Relaxed structures: ZnSiP2

The amount of Rh in ZnSiP2 was varied, by putting it in place of one Si atom in cells of 32 and 16 atoms. In each cell the atoms and the lattice relaxed.

ZnSiP2 (I-42d), relaxed in optB88-vdW (SIESTA):
{"group": "I-42d", "cell": {"a": 5.437, "c": 10.602}, "sites": [["P", "8d", 0.2348, 0.25, 0.625], ["Si", "4b", 0, 0, 0.5], ["Zn", "4a", 0, 0, 0]]}

Rh substituting for Si in ZnSiP2 (I-42d), 12.5% Rh, spin-polarized, relaxed in r2SCAN (VASP):
{"group": "I-4", "cell": {"a": 7.609, "c": 20.864}, "sites": [["P", "8g", 0.0067, 0.2574, 0.8119], ["P", "8g", 0.0084, 0.7569, 0.5625], ["P", "8g", 0.0084, 0.7586, 0.0623], ["P", "8g", 0.0101, 0.2593, 0.313], ["Rh", "2b", 0, 0, 0.5], ["Si", "2a", 0, 0, 0], ["Si", "2c", 0, 0.5, 0.25], ["Si", "2d", 0, 0.5, 0.75], ["Si", "8g", 0.2473, 0.2501, 0.8752], ["Zn", "4e", 0, 0, 0.2513], ["Zn", "4f", 0, 0.5, 0.5004], ["Zn", "8g", 0.2493, 0.7495, 0.3751]]}

Rh substituting for Si in ZnSiP2 (I-42d), 12.5% Rh, spin-polarized, relaxed in PBEsol (GPAW):
{"group": "I-4", "cell": {"a": 7.587, "c": 20.837}, "sites": [["P", "8g", 0.0055, 0.2559, 0.8119], ["P", "8g", 0.0059, 0.7575, 0.5622], ["P", "8g", 0.0073, 0.7568, 0.0621], ["P", "8g", 0.0085, 0.2578, 0.3131], ["Rh", "2b", 0, 0, 0.5], ["Si", "2a", 0, 0, 0], ["Si", "2c", 0, 0.5, 0.25], ["Si", "2d", 0, 0.5, 0.75], ["Si", "8g", 0.2475, 0.2509, 0.8754], ["Zn", "4e", 0, 0, 0.2513], ["Zn", "4f", 0, 0.5, 0.5008], ["Zn", "8g", 0.2488, 0.2503, 0.125]]}

Rh substituting for Si in ZnSiP2 (I-42d), 12.5% Rh, spin-polarized, relaxed in optB88-vdW (SIESTA):
{"group": "I-4", "cell": {"a": 7.701, "c": 21.165}, "sites": [["P", "8g", 0.0055, 0.2563, 0.8118], ["P", "8g", 0.0072, 0.7566, 0.5624], ["P", "8g", 0.0076, 0.7575, 0.0622], ["P", "8g", 0.0091, 0.2584, 0.3131], ["Rh", "2b", 0, 0, 0.5], ["Si", "2a", 0, 0, 0], ["Si", "2c", 0, 0.5, 0.25], ["Si", "2d", 0, 0.5, 0.75], ["Si", "8g", 0.247, 0.2505, 0.8753], ["Zn", "4e", 0, 0, 0.2515], ["Zn", "4f", 0, 0.5, 0.5005], ["Zn", "8g", 0.2493, 0.7494, 0.3751]]}

Rh substituting for Si in ZnSiP2 (I-42d), 25% Rh, relaxed in r2SCAN (VASP):
16
Lattice="2.6708 2.7259 -5.2372 -2.6708 -2.7259 -5.2372 -5.2814 5.3917 0" pbc="T T T"
P -3.904 3.977 -9.163
P -1.411 1.332 -9.148
Si -2.656 -0.015 -7.837
Zn -5.296 2.681 -7.817
P -1.383 4.143 -6.575
P -3.868 6.671 -6.575
P -1.311 -1.244 -6.513
P -4.001 1.214 -6.513
Si 0.041 0.056 -5.244
Zn -7.927 2.677 -5.226
Zn -2.666 2.685 -5.226
Si -0.011 5.366 -5.244
P -1.23 1.364 -3.911
P -4.018 4.11 -3.926
Rh -5.296 2.681 -2.729
Zn -2.656 -0.015 -2.62

Rh substituting for Si in ZnSiP2 (I-42d), 25% Rh, relaxed in PBEsol (GPAW):
16
Lattice="2.6595 2.7168 -5.231 -2.6595 -2.7168 -5.231 -5.2615 5.3761 0" pbc="T T T"
P -1.392 1.331 -9.135
P -3.902 3.971 -9.149
Si -2.645 -0.014 -7.825
Zn -5.276 2.674 -7.803
Zn 0.014 2.702 -7.845
P -1.394 4.117 -6.578
P -3.838 6.664 -6.578
P -1.303 -1.252 -6.502
P -3.988 1.223 -6.502
Si 0.05 0.062 -5.242
Zn -7.895 2.675 -5.215
Zn -2.657 2.673 -5.215
Si -0.022 5.343 -5.242
P -1.239 1.357 -3.904
P -3.99 4.094 -3.918
Rh -5.276 2.674 -2.737

Rh substituting for Si in ZnSiP2 (I-42d), 25% Rh, relaxed in optB88-vdW (SIESTA):
16
Lattice="2.7006 2.7516 -5.3241 -2.7006 -2.7516 -5.3241 -5.3538 5.4559 0" pbc="T T T"
P -1.418 1.351 -9.3
P -3.955 4.032 -9.319
Si -2.689 -0.012 -7.969
Zn -5.366 2.716 -7.954
P -1.403 4.172 -6.681
P -3.927 6.764 -6.681
P -1.326 -1.266 -6.626
P -4.052 1.242 -6.626
Si 0.041 0.058 -5.334
Zn -8.025 2.719 -5.308
Zn -2.706 2.713 -5.308
Si -0.017 5.421 -5.334
P -1.259 1.377 -3.976
P -4.075 4.152 -3.995
Rh -5.366 2.716 -2.758
Zn -2.689 -0.012 -2.663
